Computed properties of Ga6Al2AsP5Sb2 (Pm)

Ga6Al2AsP5Sb2 was derived from Ga3AlAs3Sb (R3m; itself made from GaAs by substitution) by replacing 83.3% of the As by P in an ordered pattern.

Method
VASP relaxed the cell in PBE, with PBE PAW potentials (Al, P, Ga_d, As, Sb), a 450 eV cutoff, Gaussian smearing of 0.02 eV. A copy was also relaxed with the machine-learned potential PET-OMAD-S.

Computing times, on virtual CPUs of a shared server
Method | k-points | One run
PBE (VASP) | 6×4×2 | 6 min on 2 CPUs
B3LYP (VASP) | 4×2×1 | 5.8 min on 8 CPUs
PET-OMAD-S | n/a | under 1 s on 1 CPU
One run is the wall time to compute the 16-atom cell from scratch, at fixed geometry with those k-points, plus any analysis of its bands, orbitals and charges, which differs between methods.

The formation energy's elemental references include orthorhombic P.

Structure
The crystal is monoclinic, Pm (No. 6), with a = 6.981 Å, b = 4.038 Å, c = 13.451 Å, β = 100.0°. Its sites are Al 1a (0.256, 0, 0.7677), 1b (0.756, 1/2, 0.7663); Ga 1a (0.994, 0, 0.0024), 1b (0.508, 1/2, 0.0035), 1a (0.749, 0, 0.2448), 1b (0.250, 1/2, 0.2498), 1b (0.993, 1/2, 0.4814), 1a (0.495, 0, 0.4819); P 1a (0.939, 0, 0.8209), 1b (0.442, 1/2, 0.8218), 1a (0.687, 0, 0.0627), 1b (0.933, 1/2, 0.3024), 1a (0.436, 0, 0.3033); As 1b (0.188, 1/2, 0.0629); Sb 1a (0.188, 0, 0.5641), 1b (0.688, 1/2, 0.5641). Al has 3 P at 2.43 to 2.44 and 1 Sb at 2.68 to 2.70 Å.

Properties
Property | PBE | PET-OMAD-S
Formation energy (eV/atom) | −0.325 | −0.308
Volume per atom (Å³) | 23.34 | 22.39
Bulk modulus (GPa) | n/a | 68

It has no band gap in PBE.

Stability
At 0 K, PET-OMAD-S finds no imaginary vibration in a supercell of 64 atoms.